Relaxed structures from a DFT study of interstitial W in HfO2 (P21/c)

They can include metastable forms and reference structures, such as a clean host or a free molecule. Learned potentials proposed many of the starting structures, and made any amorphous part.

A periodic cell (Hf24O48W, charge +4), relaxed in r2SCAN:
73
Lattice="5.9776 -5.1817 -5.2301 5.9776 5.1817 -5.2301 3.3847 0 10.4407" pbc="T T T"
O 8.436 0.856 -7.08
Hf 10.101 -0.246 -6.79
Hf 7.275 -2.845 -6.334
Hf 7.286 2.358 -6.333
O 8.997 -1.757 -6.047
O 10.843 1.161 -5.38
O 11.315 -1.358 -5.143
O 6.196 -1.295 -5.051
O 6.233 3.883 -5.135
O 8.063 -3.516 -4.48
O 8.039 1.669 -4.42
Hf 9.705 -2.377 -4.152
Hf 9.7 2.753 -4.14
Hf 12.057 0.143 -3.759
Hf 6.851 0.202 -3.732
O 8.611 -0.889 -3.407
O 5.3 -3.744 -2.779
O 10.455 1.287 -2.788
O 5.359 1.379 -2.746
O 10.993 -1.375 -2.554
O 5.743 3.924 -2.537
O 6.04 -1.084 -2.101
O 7.591 -4.36 -1.855
O 12.733 0.811 -1.874
O 2.484 0.851 -1.842
O 7.705 0.923 -1.774
Hf 9.589 -0.233 -1.664
Hf 4.1 -0.241 -1.57
Hf 6.379 2.517 -1.158
Hf 6.371 -3.009 -1.127
O 3.067 -1.77 -0.793
O 8.175 -1.689 -0.804
O 8.108 3.462 -0.787
W 6.943 -0.233 -0.33
O 9.983 1.189 -0.171
O 5.035 1.041 -0.136
O 10.47 -1.318 0.069
O 5.421 -1.404 0.201
O 7.233 -3.546 0.725
O 7.232 1.519 0.67
O 12.258 1.668 0.722
Hf 8.945 -2.492 1.096
Hf 8.938 2.752 1.053
O 7.655 -0.833 1.516
Hf 0.895 0.184 1.471
Hf 11.085 0.17 1.491
O 2.6 -0.906 1.806
O 12.788 -0.9 1.778
Hf 5.784 0.192 1.844
O 7.735 4.198 1.784
O 9.564 -3.914 2.476
O 9.503 1.281 2.466
O 4.315 1.396 2.576
O 9.94 -1.37 2.698
O 10.072 3.796 2.693
O 4.837 -1.378 2.781
O 6.753 0.845 3.475
Hf 3.29 -0.248 3.747
Hf 8.499 -0.192 3.714
Hf 8.475 4.901 3.663
Hf 5.582 -2.861 4.084
Hf 5.586 2.372 4.197
O 7.306 -1.776 4.27
O 7.297 3.429 4.415
O 9.11 -3.971 5.059
O 3.991 1.214 5.142
O 9.127 1.214 5.084
O 4.49 -1.317 5.336
O 6.32 1.684 6.038
Hf 7.961 -2.486 6.153
Hf 8.022 2.803 6.29
Hf 5.149 0.158 6.713
O 6.98 -0.911 6.999

A periodic cell (Hf24O48W, charge +6), relaxed in r2SCAN:
73
Lattice="5.9776 -5.1817 -5.2301 5.9776 5.1817 -5.2301 3.3847 0 10.4407" pbc="T T T"
O 8.417 0.887 -6.938
Hf 10.039 -0.127 -6.708
Hf 7.273 -2.795 -6.342
O 9.016 -1.748 -5.999
O 10.891 1.274 -5.326
O 6.181 -1.283 -5.157
O 11.27 -1.237 -5.143
O 6.226 3.963 -5.144
O 7.953 -3.408 -4.356
O 7.915 1.829 -4.307
Hf 9.602 -2.294 -4.053
Hf 6.815 -4.916 -3.775
Hf 12.12 0.166 -3.76
Hf 6.673 0.049 -3.741
O 8.505 -0.722 -3.393
O 5.335 -3.962 -2.706
O 5.168 1.264 -2.673
O 5.763 -1.405 -2.57
O 9.887 1.758 -2.616
W 8.091 2.611 -2.621
O 6.303 3.456 -2.622
O 10.849 -1.183 -2.532
O 12.555 0.894 -1.908
O 7.678 -4.424 -1.844
O 2.427 0.838 -1.785
O 7.486 1.017 -1.79
Hf 4.13 -0.221 -1.61
Hf 14.418 -0.152 -1.552
Hf 9.369 -0.226 -1.464
Hf 6.581 -2.85 -1.185
O 8.231 -1.736 -0.882
O 8.274 3.388 -0.931
O 3.07 -1.764 -0.765
Hf 5.982 2.293 -0.799
O 9.957 1.256 -0.091
O 5.567 -1.142 -0.041
O 4.637 1.179 0.035
O 10.497 -1.227 0.106
O 7.166 -3.394 0.764
Hf 4.224 -2.259 0.794
O 12.268 1.704 0.796
O 7.137 1.802 0.758
Hf 8.91 -2.349 1.104
Hf 8.964 2.763 1.112
Hf 11.127 0.19 1.525
Hf 6.075 0.259 1.604
O 7.766 4.334 1.698
O 2.723 -0.978 1.782
O 7.78 -0.799 1.778
O 12.993 -0.858 1.881
O 9.497 -3.824 2.494
O 9.578 1.35 2.496
O 4.443 1.443 2.564
O 10.072 -1.32 2.709
O 5.039 -1.226 2.667
O 9.989 3.869 2.708
O 6.785 0.937 3.422
Hf 8.47 -0.208 3.68
Hf 3.533 -0.012 3.735
Hf 5.601 2.463 4.147
Hf 10.604 2.458 4.092
Hf 5.583 -2.721 4.182
O 7.286 -1.715 4.415
O 7.301 3.514 4.407
O 9.071 -3.917 5.097
O 4.025 1.32 5.15
O 9.134 1.263 5.116
O 4.458 -1.226 5.318
O 6.304 1.751 6.018
Hf 7.988 -2.425 6.286
Hf 8.006 2.757 6.25
Hf 5.121 0.244 6.754
O 6.806 -0.901 7.013

A periodic cell (Hf48O96W, charge +4), relaxed in r2SCAN:
145
Lattice="-4.249 10.3634 -5.2171 -4.249 -10.3634 -5.2171 -6.8419 0 10.4537" pbc="T T T"
Hf -7.623 0.207 -8.899
O -8.684 -1.319 -7.709
O -6.832 -4.28 -7.017
O -6.871 0.888 -6.963
Hf -10.28 -0.229 -6.755
Hf -8.07 2.415 -6.362
Hf -7.985 -2.766 -6.296
O -6.314 -1.685 -6.002
O -6.27 3.445 -6.012
O -4.529 -9.099 -5.34
O -4.506 -3.9 -5.326
O -9.575 1.227 -5.317
O -4.47 1.281 -5.305
O -4.502 6.467 -5.328
O -9.156 -1.293 -5.109
O -7.292 -3.432 -4.393
O -7.282 6.915 -4.419
O -7.43 1.79 -4.288
Hf -5.254 2.904 -4.305
Hf -5.566 8.016 -4.157
Hf -5.574 -7.545 -4.142
Hf -10.742 -2.417 -4.126
Hf -5.585 -2.349 -4.123
Hf -8.447 -4.953 -3.667
Hf -3.382 -4.932 -3.703
Hf -8.609 0.026 -3.682
Hf -3.285 0.179 -3.724
Hf -8.482 5.446 -3.744
Hf -3.272 5.45 -3.692
O -6.693 4.335 -3.485
O -6.743 -6.039 -3.408
O -11.896 -0.903 -3.405
O -6.799 -0.829 -3.396
O -4.931 -9.009 -2.714
O -10.043 -3.863 -2.713
O -4.929 -3.808 -2.71
O -10.118 1.271 -2.663
O -4.899 6.55 -2.715
O -5.305 1.538 -2.618
W -7.24 2.591 -2.602
O -9.155 3.636 -2.592
O -4.431 -6.505 -2.51
O -9.578 -1.369 -2.49
O -4.467 -1.268 -2.505
O -4.361 3.911 -2.541
O -7.734 -4.329 -1.778
O -2.622 -4.303 -1.799
O -12.894 0.835 -1.772
O -2.746 0.878 -1.849
O -7.678 6.008 -1.808
O -7.784 0.847 -1.721
Hf -6.013 -5.392 -1.522
Hf -11.206 -0.27 -1.513
Hf -5.995 -0.265 -1.461
Hf -5.867 5.155 -1.523
Hf -3.784 -2.791 -1.088
Hf -8.893 7.53 -1.081
Hf -8.911 -2.835 -1.047
Hf -3.792 2.426 -1.039
Hf -9.226 2.275 -0.899
O -7.038 3.387 -0.916
O -7.167 -6.925 -0.795
O -12.303 -1.766 -0.79
O -7.196 -1.733 -0.785
O -2.082 -1.691 -0.825
O -12.277 3.412 -0.783
O -2.077 3.477 -0.811
O -7.187 8.613 -0.812
O -10.463 -3.949 -0.088
O -5.356 -3.917 -0.104
O -5.379 1.245 -0.064
O -10.476 6.426 -0.089
O -5.321 6.475 -0.096
O -10.631 1.158 -0.015
O -9.948 -6.447 0.135
O -4.85 -6.427 0.076
O -9.976 -1.286 0.123
O -4.872 -1.266 0.116
O -10.007 3.901 0.097
O -4.899 3.954 0.114
O -8.151 -8.66 0.822
O -8.145 -3.493 0.838
O -13.266 -3.417 0.822
O -8.207 1.736 0.805
O -3.062 1.743 0.808
O -8.164 6.866 0.798
O -13.34 1.755 0.87
Hf -6.438 -7.609 1.05
Hf -11.541 -2.376 1.109
Hf -6.444 -2.391 1.1
Hf -11.642 2.804 1.164
Hf -6.407 2.767 1.157
Hf -9.321 -4.995 1.539
Hf -4.216 0.21 1.534
Hf -9.328 5.374 1.55
Hf -9.341 0.156 1.581
O -7.607 -0.88 1.811
O -2.494 -0.854 1.792
O -12.727 -0.848 1.829
O -12.752 4.347 1.817
O -7.606 4.292 1.758
O -7.478 -6.061 1.865
O -10.864 -3.851 2.51
O -5.762 -3.917 2.52
O -10.894 1.339 2.547
O -5.797 1.322 2.522
O -10.901 6.513 2.509
O -10.384 -6.522 2.74
O -5.3 -1.375 2.722
O -10.419 -1.331 2.74
O -10.425 3.842 2.701
O -5.299 3.827 2.727
O -8.568 0.834 3.431
O -3.486 0.857 3.421
O -8.594 6.029 3.42
O -8.609 -4.348 3.474
Hf -11.958 -5.388 3.714
Hf -6.95 -5.356 3.741
Hf -6.847 -0.25 3.715
Hf -11.992 -0.193 3.699
Hf -11.979 5.025 3.668
Hf -6.855 4.973 3.694
Hf -9.678 2.377 4.084
Hf -9.779 7.557 4.139
Hf -9.785 -7.992 4.151
Hf -9.781 -2.788 4.163
Hf -4.655 2.362 4.154
O -8.04 -1.744 4.415
O -7.98 3.426 4.379
O -6.217 1.237 5.126
O -10.854 -6.419 5.339
O -5.724 -1.282 5.339
O -10.845 -1.243 5.339
O -10.691 4.023 5.263
O -10.856 9.13 5.337
O -9.045 1.77 6.033
O -9.032 -3.438 6.051
Hf -7.293 -2.391 6.304
Hf -7.287 2.81 6.315
Hf -5.112 0.206 6.752
O -8.466 -0.834 6.993
O -8.426 4.347 7.02
O -6.687 1.34 7.726
O -6.207 -1.331 7.955
Hf -7.751 -0.187 8.926

A periodic cell (Hf48O96W, charge +2), relaxed in r2SCAN:
145
Lattice="-4.249 10.3634 -5.2171 -4.249 -10.3634 -5.2171 -6.8419 0 10.4537" pbc="T T T"
Hf -7.609 0.216 -8.908
O -8.697 -1.327 -7.687
O -6.858 -4.296 -7.013
O -6.896 0.871 -7.009
Hf -10.266 -0.205 -6.749
Hf -8.041 -2.809 -6.294
Hf -8.036 2.399 -6.313
O -6.353 -1.714 -5.986
O -6.305 3.47 -6.029
O -4.469 -9.102 -5.344
O -4.494 -3.915 -5.323
O -9.592 1.257 -5.345
O -4.493 1.261 -5.296
O -4.49 6.441 -5.339
O -9.156 -1.262 -5.034
O -7.304 -3.452 -4.395
O -7.282 1.741 -4.43
O -7.283 6.911 -4.421
Hf -10.749 -2.439 -4.22
Hf -5.556 -7.552 -4.137
Hf -5.584 -2.363 -4.106
Hf -5.572 2.818 -4.124
Hf -5.572 7.999 -4.135
Hf -8.448 -4.976 -3.704
Hf -3.37 -4.94 -3.702
Hf -3.326 0.216 -3.696
Hf -8.453 0.257 -3.744
Hf -8.459 5.414 -3.708
Hf -3.354 5.401 -3.679
O -6.732 -6.046 -3.429
O -11.766 -0.894 -3.379
O -6.719 -0.814 -3.418
O -6.757 4.313 -3.413
O -4.929 -9.021 -2.732
O -10.025 -3.765 -2.726
O -4.931 -3.845 -2.718
O -9.995 1.383 -2.722
O -4.874 1.351 -2.725
O -4.92 6.527 -2.727
O -4.423 -6.506 -2.504
O -4.382 -1.348 -2.5
O -9.567 3.91 -2.508
O -4.438 3.86 -2.493
O -9.309 -1.126 -2.172
O -7.594 1.046 -1.872
O -7.736 -4.39 -1.802
O -2.612 -4.303 -1.817
O -12.814 0.887 -1.807
O -2.584 0.866 -1.799
O -7.729 6.072 -1.827
Hf -5.882 -0.171 -1.556
Hf -5.987 -5.409 -1.53
Hf -11.174 -0.231 -1.499
Hf -6.001 4.983 -1.542
Hf -8.915 -2.965 -1.063
Hf -3.769 -2.799 -1.088
Hf -3.744 2.393 -1.092
Hf -8.913 2.525 -1.098
Hf -8.937 7.551 -1.126
O -7.13 -1.809 -0.918
O -7.17 -6.919 -0.815
O -12.296 -1.728 -0.764
O -2.047 -1.72 -0.816
O -7.194 3.531 -0.772
O -2.04 3.471 -0.807
O -7.208 8.636 -0.839
W -8.425 -0.182 -0.445
O -10.49 -4.006 -0.095
O -5.357 -3.914 -0.119
O -10.285 1.124 -0.081
O -5.286 1.295 -0.122
O -10.482 6.434 -0.126
O -5.364 6.436 -0.126
O -9.976 -6.481 0.127
O -4.869 -6.43 0.109
O -4.861 -1.249 0.116
O -9.991 3.909 0.134
O -4.857 3.934 0.112
O -9.975 -1.4 0.248
O -8.055 1.604 0.72
O -8.135 -8.67 0.796
O -13.28 -3.472 0.815
O -8.13 -3.517 0.788
O -13.244 1.701 0.812
O -3.016 1.732 0.808
O -8.179 6.875 0.759
Hf -6.44 -7.549 1.079
Hf -11.6 -2.397 1.137
Hf -6.419 -2.397 1.062
Hf -6.406 2.812 1.072
Hf -11.599 2.859 1.133
Hf -9.35 -4.993 1.539
Hf -4.203 0.236 1.506
Hf -9.347 5.392 1.541
O -7.725 -0.841 1.576
O -7.637 -6.075 1.817
O -2.502 -0.863 1.796
Hf -9.512 0.227 1.809
O -12.732 4.333 1.815
O -7.644 4.267 1.819
O -12.737 -0.87 1.855
O -10.897 -3.834 2.518
O -5.798 -3.831 2.479
O -5.793 1.339 2.492
O -10.902 6.534 2.494
O -11.007 1.426 2.597
O -10.415 -6.511 2.743
O -5.389 -1.321 2.694
O -10.414 3.887 2.75
O -5.312 3.861 2.722
O -10.378 9.032 2.728
O -10.486 -1.311 2.834
O -8.604 -4.311 3.42
O -3.489 0.861 3.409
O -8.577 6.072 3.396
O -8.579 0.926 3.474
Hf -11.98 -5.386 3.719
Hf -6.905 -5.383 3.688
Hf -6.845 -0.167 3.711
Hf -6.899 4.929 3.7
Hf -11.994 4.992 3.718
Hf -12.057 -0.205 3.791
Hf -9.765 -7.982 4.145
Hf -4.641 2.384 4.135
Hf -9.774 7.552 4.142
Hf -9.769 -2.803 4.169
Hf -9.803 2.434 4.209
O -8.025 -6.92 4.43
O -8.035 -1.698 4.363
O -8.065 3.485 4.455
O -6.213 1.239 5.11
O -10.819 -6.429 5.346
O -5.715 -1.252 5.324
O -10.863 -1.254 5.379
O -10.85 3.936 5.362
O -10.837 9.109 5.354
O -9.011 -3.444 6.028
O -9.021 1.745 6.059
Hf -7.291 -2.365 6.297
Hf -7.3 2.814 6.334
Hf -5.061 0.212 6.744
O -8.438 -0.854 7.014
O -8.472 4.323 7.049
O -6.613 1.332 7.711
Hf -7.717 -0.217 8.923

A periodic cell (Hf48O96W), relaxed in r2SCAN:
145
Lattice="-4.249 10.3634 -5.2171 -4.249 -10.3634 -5.2171 -6.8419 0 10.4537" pbc="T T T"
Hf -7.603 0.21 -8.915
O -8.688 -1.338 -7.715
O -6.873 -4.306 -7.031
O -6.842 0.893 -7.038
Hf -10.247 -0.208 -6.753
Hf -8.042 -2.807 -6.307
Hf -8.023 2.385 -6.305
O -6.326 -1.722 -6.019
O -6.34 3.477 -5.955
O -4.472 -3.926 -5.351
O -4.485 6.434 -5.38
O -4.498 -9.091 -5.338
O -4.497 1.243 -5.309
O -9.598 1.263 -5.345
O -9.123 -1.25 -5.102
O -7.3 -3.459 -4.419
O -7.3 1.718 -4.41
O -7.278 6.904 -4.443
Hf -5.57 7.983 -4.152
Hf -5.612 -7.557 -4.13
Hf -10.7 -2.366 -4.13
Hf -5.58 -2.377 -4.137
Hf -5.577 2.819 -4.123
Hf -8.485 -4.955 -3.702
Hf -3.418 -5.034 -3.657
Hf -8.471 0.218 -3.698
Hf -3.38 0.227 -3.68
Hf -8.436 5.4 -3.736
Hf -3.366 5.402 -3.715
O -6.775 -6.039 -3.429
O -11.877 -0.867 -3.393
O -6.753 -0.865 -3.416
O -6.751 4.309 -3.395
O -4.914 -9.033 -2.742
O -10.06 -3.843 -2.724
O -4.952 -3.836 -2.732
O -10.039 1.334 -2.726
O -4.937 1.34 -2.711
O -4.93 6.517 -2.743
O -4.514 -6.525 -2.475
O -9.565 -1.325 -2.488
O -4.44 -1.331 -2.501
O -9.526 3.831 -2.53
O -4.446 3.853 -2.485
O -7.747 -4.302 -1.821
O -2.614 -4.344 -1.814
O -7.732 0.885 -1.801
O -2.633 0.873 -1.784
O -12.78 0.982 -1.835
O -7.718 6.067 -1.826
Hf -6.033 -5.385 -1.527
Hf -11.126 -0.202 -1.521
Hf -6.009 -0.214 -1.529
Hf -6.015 4.971 -1.523
Hf -8.911 -2.803 -1.095
Hf -3.768 -2.819 -1.118
Hf -8.9 2.377 -1.092
Hf -3.804 2.382 -1.084
Hf -8.871 7.571 -1.104
O -7.184 -6.9 -0.817
O -12.322 -1.684 -0.785
O -7.195 -1.706 -0.82
O -2.059 -1.718 -0.826
O -7.212 3.486 -0.785
O -2.099 3.466 -0.814
O -7.174 8.661 -0.803
O -5.342 -3.917 -0.153
O -10.482 -3.915 -0.112
O -10.465 1.265 -0.109
O -5.374 1.253 -0.114
O -5.364 6.446 -0.122
O -9.981 -6.429 0.115
O -4.877 -6.431 0.105
O -9.992 -1.252 0.125
O -4.869 -1.256 0.098
O -4.893 3.926 0.118
O -10.101 4.002 0.119
O -13.234 1.616 0.741
O -8.13 -8.654 0.768
O -8.138 -3.481 0.752
O -13.289 -3.438 0.815
O -8.171 1.725 0.803
O -3.066 1.724 0.805
W -11.83 5.299 0.764
O -8.162 6.902 0.798
Hf -6.433 -2.372 1.048
Hf -6.424 -7.562 1.064
Hf -11.567 -2.364 1.1
Hf -6.44 2.797 1.09
Hf -11.529 2.68 1.159
Hf -9.362 -4.94 1.504
Hf -9.308 0.2 1.537
Hf -4.217 0.207 1.515
Hf -9.286 5.376 1.608
O -7.666 -6.102 1.774
O -12.736 -0.891 1.847
O -7.606 -0.884 1.806
O -2.496 -0.875 1.79
O -7.603 4.265 1.853
O -12.981 3.965 1.986
O -5.739 -3.835 2.408
O -10.942 6.591 2.401
O -10.927 -3.842 2.494
O -10.876 1.258 2.549
O -5.783 1.331 2.492
O -10.419 -6.486 2.742
O -10.41 -1.35 2.741
O -5.295 -1.331 2.713
O -5.294 3.848 2.731
O -10.329 3.745 2.836
O -8.559 -4.184 3.292
O -8.552 0.877 3.412
O -3.47 0.871 3.398
Hf -6.835 -5.324 3.513
O -8.604 6.054 3.463
Hf -12.004 -5.393 3.71
Hf -11.987 -0.227 3.723
Hf -6.849 -0.2 3.69
Hf -11.97 4.902 3.651
Hf -6.862 4.947 3.718
Hf -9.771 -2.796 4.129
Hf -4.645 2.375 4.124
Hf -9.774 7.579 4.146
Hf -9.77 -7.956 4.17
Hf -9.74 2.334 4.192
O -8.07 -1.658 4.448
O -8.035 3.458 4.454
O -8.163 -6.681 4.569
O -6.236 -3.792 4.983
O -6.219 1.286 5.113
O -5.704 -1.185 5.324
O -10.85 9.115 5.345
O -10.911 -6.46 5.353
O -10.846 -1.263 5.355
O -10.85 3.915 5.369
O -9.006 -3.444 6.098
O -9.014 1.722 6.084
Hf -7.272 -2.213 6.304
Hf -7.301 2.825 6.329
Hf -5.066 0.272 6.754
O -8.486 4.328 7.033
O -8.487 -0.814 7.053
O -6.64 1.363 7.738
O -6.156 -1.275 7.959
Hf -7.746 -0.184 8.941

A periodic cell (Hf48O96W, charge +6), relaxed in r2SCAN:
145
Lattice="-4.249 10.3634 -5.2171 -4.249 -10.3634 -5.2171 -6.8419 0 10.4537" pbc="T T T"
Hf -7.605 0.223 -8.894
O -8.671 -1.326 -7.724
O -6.861 -4.323 -7.005
O -6.847 0.893 -7.037
Hf -10.246 -0.218 -6.775
Hf -8.057 -2.82 -6.315
Hf -8.028 2.37 -6.301
O -6.324 3.48 -6.07
O -6.338 -1.725 -6.03
O -9.596 1.234 -5.352
O -4.445 6.459 -5.439
O -4.485 -9.095 -5.334
O -4.503 -3.904 -5.29
O -4.493 1.244 -5.332
O -9.137 -1.273 -5.106
O -7.213 6.888 -4.487
O -7.342 -3.454 -4.404
O -7.296 1.718 -4.429
Hf -5.643 -7.582 -4.129
Hf -10.676 -2.383 -4.119
Hf -5.646 -2.367 -4.149
Hf -5.551 2.774 -4.139
Hf -5.541 8.007 -4.145
Hf -8.31 5.391 -3.831
Hf -8.497 -4.971 -3.694
Hf -8.449 0.175 -3.725
Hf -3.383 0.223 -3.688
Hf -3.337 5.381 -3.685
Hf -3.703 -5 -3.575
O -6.754 -6.021 -3.415
O -11.883 -0.904 -3.369
O -6.741 -0.864 -3.412
O -6.693 4.294 -3.44
O -4.911 6.511 -2.757
O -4.92 -9.024 -2.725
O -10.1 -3.864 -2.714
O -5.057 -3.818 -2.693
O -10.015 1.276 -2.736
O -4.93 1.322 -2.723
O -9.434 3.727 -2.562
O -4.494 -6.514 -2.476
O -9.548 -1.362 -2.494
O -4.424 -1.347 -2.52
O -4.421 3.839 -2.491
O -2.651 -4.328 -1.887
O -7.733 6.036 -1.864
O -7.804 -4.342 -1.757
O -7.694 0.828 -1.817
O -2.622 0.858 -1.8
O -12.79 0.961 -1.794
Hf -6.104 -5.4 -1.472
Hf -11.091 -0.2 -1.54
Hf -5.966 -0.246 -1.526
Hf -5.985 4.959 -1.531
Hf -8.925 -2.804 -1.068
Hf -3.774 -2.787 -1.105
Hf -8.775 2.271 -1.118
Hf -3.797 2.371 -1.094
Hf -8.801 7.597 -1.145
O -7.195 -6.961 -0.824
O -7.196 -1.741 -0.804
O -2.052 -1.719 -0.817
O -2.066 3.436 -0.811
O -7.216 3.499 -0.777
O -7.169 8.638 -0.807
O -12.249 -1.679 -0.741
O -10.493 -3.929 -0.08
O -5.32 -3.928 -0.149
O -5.372 1.246 -0.117
O -10.458 1.339 -0.119
O -5.39 6.431 -0.123
O -4.88 -6.454 0.094
O -9.996 -6.438 0.115
O -4.86 -1.269 0.09
O -9.961 -1.223 0.13
O -4.88 3.916 0.118
O -10.289 4.178 0.211
O -8.137 -8.688 0.775
O -8.158 1.72 0.793
O -3.07 1.712 0.808
O -13.259 1.764 0.806
O -8.231 6.899 0.757
O -8.168 -3.503 0.905
O -13.246 -3.427 0.883
Hf -6.393 -7.692 0.983
Hf -6.442 -2.365 1.03
Hf -11.522 -2.34 1.137
Hf -6.395 2.773 1.089
Hf -11.483 2.576 1.163
Hf -9.422 -5.012 1.479
Hf -9.267 0.188 1.548
Hf -4.214 0.191 1.516
Hf -9.186 5.377 1.6
O -7.639 -6.116 1.73
O -12.794 4.331 1.703
O -7.604 -0.894 1.827
O -2.5 -0.899 1.793
O -12.715 -0.842 1.822
O -7.62 4.242 1.865
O -11.134 6.243 2.038
O -5.701 -3.874 2.351
O -10.869 1.246 2.529
O -5.792 1.301 2.494
O -10.808 -3.844 2.551
O -10.394 -6.523 2.744
O -5.312 -1.369 2.712
O -10.42 -1.333 2.738
O -5.322 3.829 2.736
O -10.423 8.935 2.749
O -10.517 3.768 2.761
Hf -6.584 -5.408 3.182
O -3.48 0.84 3.401
O -8.562 0.878 3.421
O -8.695 6.061 3.433
Hf -12.017 -5.408 3.725
O -8.562 -4.422 3.735
Hf -12.021 -0.216 3.724
Hf -6.864 -0.207 3.694
Hf -6.858 4.942 3.733
Hf -11.979 4.963 3.759
Hf -9.84 -8.003 4.143
Hf -9.857 -2.702 4.137
Hf -4.667 2.331 4.107
Hf -9.752 2.358 4.177
Hf -9.673 7.652 4.279
O -8.116 -6.643 4.527
O -8.102 -1.698 4.475
O -8.069 3.478 4.451
O -6.407 -3.861 4.876
O -6.223 1.256 5.122
O -10.844 -1.28 5.34
O -5.724 -1.239 5.34
O -10.878 -6.425 5.365
O -10.858 3.932 5.358
O -10.827 9.134 5.355
W -7.854 -4.989 5.5
O -9.007 -3.595 6.033
O -9.029 1.716 6.057
Hf -7.243 -2.179 6.328
Hf -7.324 2.781 6.317
Hf -5.044 0.249 6.764
O -8.448 4.326 7.047
O -8.497 -0.867 7.051
O -6.643 1.308 7.742
Hf -7.763 -0.206 8.947

A periodic cell (Hf48O96W, charge +1, atomic moments summing to 0.9 μB), relaxed in r2SCAN:
145
Lattice="-4.249 10.3634 -5.2171 -4.249 -10.3634 -5.2171 -6.8419 0 10.4537" pbc="T T T"
Hf -7.615 0.21 -8.91
O -8.692 -1.327 -7.713
O -6.864 -4.289 -7.03
O -6.84 0.907 -7.042
Hf -10.255 -0.199 -6.754
Hf -8.041 -2.796 -6.306
Hf -8.043 2.378 -6.303
O -6.329 -1.702 -6.012
O -6.36 3.485 -5.94
O -4.478 6.446 -5.38
O -4.506 -9.087 -5.344
O -4.472 -3.92 -5.346
O -9.604 1.27 -5.345
O -4.496 1.261 -5.322
O -9.119 -1.238 -5.098
O -7.265 6.897 -4.455
O -7.296 -3.453 -4.422
O -7.301 1.711 -4.415
Hf -5.613 -7.555 -4.132
Hf -5.584 -2.362 -4.136
Hf -10.677 -2.348 -4.125
Hf -5.584 2.805 -4.104
Hf -5.574 7.997 -4.148
Hf -3.446 -5.014 -3.659
Hf -8.481 -4.948 -3.7
Hf -8.466 0.221 -3.693
Hf -3.376 0.236 -3.693
Hf -8.424 5.403 -3.748
Hf -3.357 5.411 -3.699
O -6.771 -6.034 -3.427
O -11.886 -0.878 -3.38
O -6.755 -0.866 -3.402
O -6.748 4.304 -3.387
O -4.919 -9.027 -2.735
O -10.056 -3.834 -2.721
O -4.949 -3.832 -2.738
O -10.037 1.332 -2.726
O -4.934 1.338 -2.713
O -4.924 6.524 -2.744
O -4.501 -6.514 -2.482
O -9.56 -1.318 -2.484
O -4.439 -1.322 -2.503
O -9.515 3.823 -2.536
O -4.448 3.859 -2.478
O -7.743 -4.292 -1.82
O -2.617 -4.327 -1.821
O -7.722 0.901 -1.804
O -2.623 0.89 -1.803
O -12.78 0.991 -1.84
O -7.711 6.087 -1.841
Hf -6.039 -5.383 -1.522
Hf -11.125 -0.199 -1.524
Hf -6.004 -0.211 -1.523
Hf -6.014 4.98 -1.517
Hf -8.909 -2.798 -1.086
Hf -3.773 -2.802 -1.117
Hf -8.889 2.372 -1.091
Hf -3.801 2.389 -1.085
Hf -8.858 7.584 -1.114
O -7.191 -6.891 -0.813
O -12.33 -1.661 -0.766
O -7.201 -1.693 -0.803
O -2.063 -1.704 -0.821
O -7.223 3.509 -0.772
O -2.099 3.477 -0.807
O -7.176 8.682 -0.794
O -5.337 -3.909 -0.159
O -10.479 -3.906 -0.105
O -10.469 1.27 -0.109
O -5.373 1.263 -0.112
O -5.357 6.458 -0.122
O -9.995 -6.418 0.119
O -4.879 -6.428 0.102
O -4.871 -1.252 0.099
O -9.993 -1.246 0.13
O -4.894 3.933 0.121
O -10.1 4.011 0.135
O -13.252 1.623 0.739
W -11.816 5.29 0.734
O -8.125 -8.666 0.756
O -8.135 -3.486 0.766
O -13.278 -3.442 0.811
O -8.166 1.725 0.799
O -3.064 1.722 0.799
O -8.124 6.914 0.774
Hf -6.422 -7.569 1.058
Hf -11.56 -2.354 1.107
Hf -6.435 -2.368 1.052
Hf -11.557 2.659 1.127
Hf -6.433 2.802 1.091
Hf -9.361 -4.939 1.519
Hf -9.303 0.205 1.541
Hf -4.222 0.211 1.516
Hf -9.225 5.432 1.561
O -7.671 -6.117 1.785
O -7.614 -0.886 1.822
O -2.505 -0.875 1.795
O -12.74 -0.883 1.853
O -7.612 4.267 1.861
O -12.944 4.032 1.987
O -5.738 -3.845 2.4
O -10.962 6.515 2.356
O -10.917 -3.835 2.502
O -10.875 1.284 2.539
O -5.787 1.335 2.493
O -10.425 -6.487 2.74
O -10.411 -1.342 2.745
O -5.302 -1.33 2.717
O -5.302 3.857 2.735
O -10.419 9.053 2.739
O -10.458 3.825 2.789
O -8.551 -4.208 3.337
O -8.556 0.905 3.41
O -3.473 0.884 3.389
O -8.594 6.09 3.427
Hf -6.803 -5.339 3.494
Hf -12.002 -5.391 3.712
Hf -11.988 -0.216 3.722
Hf -6.854 -0.187 3.696
Hf -6.853 4.963 3.723
Hf -12.015 4.912 3.766
Hf -9.776 -2.793 4.126
Hf -4.65 2.38 4.123
Hf -9.782 -7.955 4.157
Hf -9.755 2.373 4.162
Hf -9.754 7.592 4.161
O -8.075 -1.659 4.45
O -8.072 3.503 4.451
O -8.156 -6.688 4.563
O -6.206 -3.802 4.987
O -6.228 1.302 5.112
O -5.714 -1.177 5.329
O -10.851 9.119 5.349
O -10.901 -6.452 5.356
O -10.842 -1.258 5.353
O -10.873 3.925 5.381
O -9.023 1.732 6.047
O -8.994 -3.472 6.1
Hf -7.274 -2.212 6.299
Hf -7.311 2.828 6.319
Hf -5.063 0.278 6.751
O -8.49 -0.819 7.044
O -8.492 4.325 7.044
O -6.643 1.359 7.73
Hf -7.75 -0.184 8.935
